Relaxed structures: Sr6SeTe5

In Sr6SeTe5, a fraction x of the Sr atoms was replaced by Ca. Every composition used one cell of 12 atoms with 6 of these sites, and the atoms and the lattice relaxed.

Sr5CaSeTe5 (Cm), relaxed in PBEsol (VASP):
{"group": "Cm", "cell": {"a": 7.968, "b": 13.781, "c": 7.963, "beta": 109.63}, "sites": [["Ca", "2a", 0.2599, 0, 0.7448], ["Se", "2a", 0.4945, 0, 0.5037], ["Sr", "2a", 0.2411, 0.5, 0.2536], ["Sr", "4b", 0.2421, 0.3393, 0.7442], ["Sr", "4b", 0.2574, 0.163, 0.2567], ["Te", "2a", 0.0064, 0, 0.9964], ["Te", "4b", 0.0054, 0.1627, 0.505], ["Te", "4b", 0.4941, 0.166, 0.9949]]}

Sr5CaSeTe5 (Cm), relaxed in r2SCAN (VASP):
{"group": "Cm", "cell": {"a": 8.081, "b": 13.976, "c": 8.075, "beta": 109.63}, "sites": [["Ca", "2a", 0.2595, 0, 0.7445], ["Se", "2a", 0.4947, 0, 0.504], ["Sr", "2a", 0.2414, 0.5, 0.2541], ["Sr", "4b", 0.2424, 0.3391, 0.7445], ["Sr", "4b", 0.2572, 0.1626, 0.2563], ["Te", "2a", 0.0059, 0, 0.9963], ["Te", "4b", 0.0052, 0.163, 0.5045], ["Te", "4b", 0.4944, 0.1655, 0.9952]]}

Sr2Ca4SeTe5 (C2/m), relaxed in HSE06 (VASP):
{"group": "C2/m", "cell": {"a": 7.86, "b": 13.621, "c": 7.855, "beta": 109.46}, "sites": [["Ca", "8j", 0.2429, 0.3395, 0.7448], ["Se", "2d", 0, 0.5, 0.5], ["Sr", "4i", 0.2405, 0.5, 0.2556], ["Te", "2a", 0, 0, 0], ["Te", "4g", 0, 0.3243, 0], ["Te", "4h", 0, 0.1736, 0.5]]}

Sr2Ca4SeTe5 (C2/m), relaxed in PBEsol (VASP):
{"group": "C2/m", "cell": {"a": 7.763, "b": 13.449, "c": 7.757, "beta": 109.47}, "sites": [["Ca", "8j", 0.2426, 0.3399, 0.7443], ["Se", "2d", 0, 0.5, 0.5], ["Sr", "4i", 0.2403, 0.5, 0.2551], ["Te", "2a", 0, 0, 0], ["Te", "4g", 0, 0.3234, 0], ["Te", "4h", 0, 0.1737, 0.5]]}

SrCa5SeTe5 (Cm), relaxed in PBEsol (VASP):
{"group": "Cm", "cell": {"a": 7.695, "b": 13.338, "c": 7.69, "beta": 109.4}, "sites": [["Ca", "2a", 0.2394, 0.5, 0.2556], ["Ca", "4b", 0.2426, 0.3383, 0.7434], ["Ca", "4b", 0.2581, 0.159, 0.2557], ["Se", "2a", 0.0054, 0.5, 0.4959], ["Sr", "2a", 0.2596, 0, 0.7459], ["Te", "2a", 0.4933, 0.5, 0.0039], ["Te", "4b", 0.006, 0.3268, 0.0051], ["Te", "4b", 0.4945, 0.3299, 0.4952]]}

SrCa5SeTe5 (Cm), relaxed in r2SCAN (VASP):
{"group": "Cm", "cell": {"a": 7.802, "b": 13.525, "c": 7.797, "beta": 109.39}, "sites": [["Ca", "2a", 0.2398, 0.5, 0.2561], ["Ca", "4b", 0.2429, 0.3384, 0.744], ["Ca", "4b", 0.2577, 0.1596, 0.2552], ["Se", "2a", 0.0051, 0.5, 0.4956], ["Sr", "2a", 0.2593, 0, 0.745], ["Te", "2a", 0.4939, 0.5, 0.0041], ["Te", "4b", 0.0057, 0.3276, 0.0047], ["Te", "4b", 0.4947, 0.3298, 0.4957]]}

Ca6SeTe5 (C2/m), relaxed in HSE06 (VASP):
{"group": "C2/m", "cell": {"a": 7.734, "b": 13.395, "c": 7.729, "beta": 109.51}, "sites": [["Ca", "4i", 0.2398, 0.5, 0.2551], ["Ca", "8j", 0.2421, 0.3392, 0.7439], ["Se", "2d", 0, 0.5, 0.5], ["Te", "2a", 0, 0, 0], ["Te", "4g", 0, 0.331, 0], ["Te", "4h", 0, 0.1665, 0.5]]}

Ca6SeTe5 (C2/m), relaxed in PBEsol (VASP):
{"group": "C2/m", "cell": {"a": 7.635, "b": 13.219, "c": 7.629, "beta": 109.5}, "sites": [["Ca", "4i", 0.2395, 0.5, 0.2546], ["Ca", "8j", 0.2418, 0.3392, 0.7434], ["Se", "2d", 0, 0.5, 0.5], ["Te", "2a", 0, 0, 0], ["Te", "4g", 0, 0.3303, 0], ["Te", "4h", 0, 0.1663, 0.5]]}
